Computed properties of TaNbV2GeSi (Pm)

TaNbV2GeSi was derived from Ta2V2GeSi (P4mm) by making a 2 + 2 superlattice of Ta and Zr (100) planes, then replacing Zr by Nb.

How was it computed?
We optimised the atoms and lattice with plane-wave r2SCAN in VASP, keeping the symmetry. For comparison we relaxed it with the machine-learned potential PET-OMat-S.

Computing times, on virtual CPUs of a shared Intel Xeon server
Method | k-points | One run
r2SCAN (VASP) | 10×5×5 | not given
r2SCAN (GPAW) | 10×5×5 | 6.2 min on 8 CPUs
PET-OMat-S | n/a | under 1 s on 1 CPU
One run is the wall time to compute the 12-atom cell from scratch, at fixed geometry with those k-points, plus any analysis of its bands, orbitals and charges, which differs between methods.

The density of states is a broadened average over interpolated bands, and can be 20% or more from the value at the Fermi level itself.

Where are the atoms?
The crystal is monoclinic (Pm). Its primitive cell in extended XYZ format, in Å:
12
Lattice="3.5612 0 0 0 7.0552 0.0004 0 0.0003 7.1257" pbc="T T T"
Si 1.781 0.708 1.78
Si 1.781 0.71 5.346
V 0 2.485 1.784
V 0 2.488 5.342
V 1.781 2.488 7.123
V 1.781 2.484 3.566
Ge 0 4.341 0
Ge 0 4.341 3.562
Nb 0 7.05 7.119
Nb 1.781 5.111 1.787
Ta 0 7.054 3.57
Ta 1.781 5.115 5.34

What does the calculation predict?
Method | Formation energy (eV/atom) | Volume per atom (Å³) | Bulk modulus (GPa) | Density of states within 0.4 eV of E_F (states/eV per atom)
r2SCAN | −0.566 | 14.92 | n/a | 0.52
PET-OMat-S | −0.520 | 15.16 | 186 | n/a

It has no band gap in r2SCAN, and the states at the Fermi level are mainly V d and Nb d.

What is known of its stability?
At 0 K, PET-OMat-S finds no imaginary vibration in a supercell of 24 atoms.